Trigonal Ca3Cu6As3SbP2 from first principles

This crystal was built from CaMg2AsSb (P3m1) by replacing Mg by Cu, then replacing 66.7% of the Sb by P in an ordered pattern.

Method
r2SCAN: meta-GGA DFT (VASP), gave the structure
HSE06: hybrid DFT (VASP), at the r2SCAN geometry
PBEsol: plane-wave DFT (Quantum ESPRESSO), relaxed for itself

Computing times, on virtual CPUs of a shared Intel Xeon server
Method | k-points | One run
r2SCAN (VASP) | 5×5×4 | not given
r2SCAN (GPAW) | 5×5×4 | 15 min on 8 CPUs
PBEsol (Quantum ESPRESSO) | 5×5×4 | not given
HSE06 (VASP) | 6×6×6 | not given
One run is the wall time to compute the 15-atom cell from scratch, at fixed geometry with those k-points, plus any analysis of its bands, orbitals and charges, which differs between methods. HSE06 (VASP) takes its exact exchange from every second k-point along each axis.

The formation energy's elemental references include orthorhombic P. HSE06 tends to make a metal's bands too wide and its moments too large, so a GGA is often nearer to measurement. The density of states is a broadened average over interpolated bands, and can be 20% or more from the value at the Fermi level itself.

Properties
Method | Formation energy (eV/atom) | Volume per atom (Å³) | Density of states within 0.4 eV of E_F (states/eV per atom)
r2SCAN | −0.503 | 19.17 | 0.60
HSE06 | n/a | n/a | 0.50
PBEsol | −0.429 | 18.59 | 0.59

It has no band gap in r2SCAN. It has none in HSE06 either.

Stability
At 0 K, the machine-learned potential MACE-MPA-0 finds no imaginary vibration in a supercell of 30 atoms. Its r2SCAN energy of mixing from CaCu2AsSb and CaCu2AsP in the P3m1 structure is +5 meV/atom.

Structure
The crystal is trigonal (P31m). Its primitive cell in POSCAR format:
Ca3Cu6As3SbP2
1.0
0 6.9936 0
-6.0566 3.4968 0
0 0 6.7889
Cu Ca As P Sb
6 3 3 2 1
Direct
0.3333 0 0.3783
0.6667 0.3333 0.3783
0 0.6667 0.2966
0.3692 0.6667 0.6238
0.6308 0.0359 0.6238
0 0.2975 0.6238
0 0.0096 0.9872
0.3429 0.3238 0.9872
0.6571 0.6667 0.9872
0.3366 0.6667 0.2671
0.6634 0.0033 0.2671
0 0.33 0.2671
0.3333 0 0.7206
0.6667 0.3333 0.7206
0 0.6667 0.6758